Orthorhombic VOTe from first principles

VOTe was built from TaOSe (Cmmm; itself made from NbO2 by substitution) by replacing Se by Te, then replacing Ta by V.

Method
PBE: plane-wave DFT (our DFT code), gave the structure
PET-OMat-S: machine-learned potential, relaxed for itself

Computing times, on virtual CPUs of a shared Intel Xeon (Granite Rapids) server
Method | k-points | One run
PBE (our DFT code) | 7×7×12 | 2.6 min on 2 CPUs
PET-OMat-S | n/a | under 1 s on 1 CPU
One run is the wall time to compute the 6-atom cell from scratch, at fixed geometry with those k-points, plus any analysis of its bands, orbitals and charges, which differs between methods.

The density of states is a broadened average over interpolated bands, and can be 20% or more from the value at the Fermi level itself. Bulk VOTe was computed with parallel spins. At its relaxed geometry under PBE, one antiparallel start ends about 55 meV per magnetic atom higher, and no other order was tried.

Properties
Property | PBE | PET-OMat-S
Formation energy (eV/atom) | −1.150 | n/a
Spin moment per atom (μB) | 0.47 | n/a
Volume per atom (Å³) | 16.77 | 18.25
Bulk modulus (GPa) | n/a | 91
Density of states at E_F (states/eV per atom) | 0.74 | n/a

It has no band gap in PBE, and the states at the Fermi level are mainly V d. Local-orbital PBE in the program CP2K has no result, as it didn't converge within the allowed steps.

Stability
At 0 K, PET-OMat-S finds no imaginary vibration in a supercell of 12 atoms.

Structure
data_VOTe
_symmetry_space_group_name_H-M 'Cmmm'
_symmetry_Int_Tables_number 65
_cell_length_a 6.418
_cell_length_b 10.068
_cell_length_c 3.115
_cell_angle_alpha 90
_cell_angle_beta 90
_cell_angle_gamma 90
loop_
_atom_site_label
_atom_site_fract_x
_atom_site_fract_y
_atom_site_fract_z
O1 0.1998 0 0.5
Te1 0 0.2784 0
V1 0 0.5 0.5
V2 0 0 0